Monoclinic Ga2AlBAs4 from first principles

Ga2AlBAs4 was modelled from Ga2AlBSb4 (Cm; itself made from GaAlSb2 by substitution) by replacing Sb by As.

How was it computed?
The geometry is from r2SCAN (VASP, 520 eV cutoff) under symmetry constraints. Single-point runs followed with the hybrid B3LYP (PySCF). Values from PBEsol (VASP) follow a separate relaxation.

Computing times, on virtual CPUs of a shared AMD EPYC server
Method | k-points | One run
r2SCAN (VASP) | 6×6×3 | not given
r2SCAN (GPAW) | 6×6×3 | 5.6 min on 8 CPUs
PBEsol (VASP) | 6×6×3 | not given
LAK (VASP) | 6×6×3 | not given
B3LYP (PySCF) | 3×3×2 | not given
One run is the wall time to compute the 8-atom cell from scratch, at fixed geometry with those k-points, plus any analysis of its bands, orbitals and charges, which differs between methods.

The B3LYP k-mesh misses a band edge, which was reached by a step of 0.09 eV along the r2SCAN bands.

Where are the atoms?
The crystal is monoclinic (Cm). Its primitive cell in extended XYZ format, in Å:
8
Lattice="6.3812 -1.9228 0.0214 6.3812 1.9228 0.0214 -1.1403 0 6.6322" pbc="T T T"
B 5.805 0 3.305
Al 12.754 0 0.056
Ga 2.301 0 4.896
Ga 9.324 0 1.766
As 9.227 0 6.239
As -0.085 0 4.358
As 3.745 0 2.954
As 6.892 0 1.478

Al has 4 As at 2.43 to 2.52 Å; Ga has 4 As at 2.40 to 2.45 Å; B has 4 As at 2.09 to 2.26 Å.

What does the calculation predict?
Band gap (eV): r2SCAN gives 0.80, B3LYP gives 1.82, PBEsol gives 0.48
Formation energy (eV/atom): r2SCAN gives −0.289, PBEsol gives −0.157
Volume per atom (Å³): r2SCAN gives 20.36, PBEsol gives 20.26
Harmonic-mean electron mass (m_e): r2SCAN gives 0.278, PBEsol gives 0.307
Harmonic-mean hole mass (m_e): r2SCAN gives 0.17, PBEsol gives 0.14

In r2SCAN the gap is indirect; the valence edge is mainly As p.

What is known of its stability?
At 0 K, the machine-learned potential MACE-MPA-0 finds no imaginary vibration in a supercell of 64 atoms.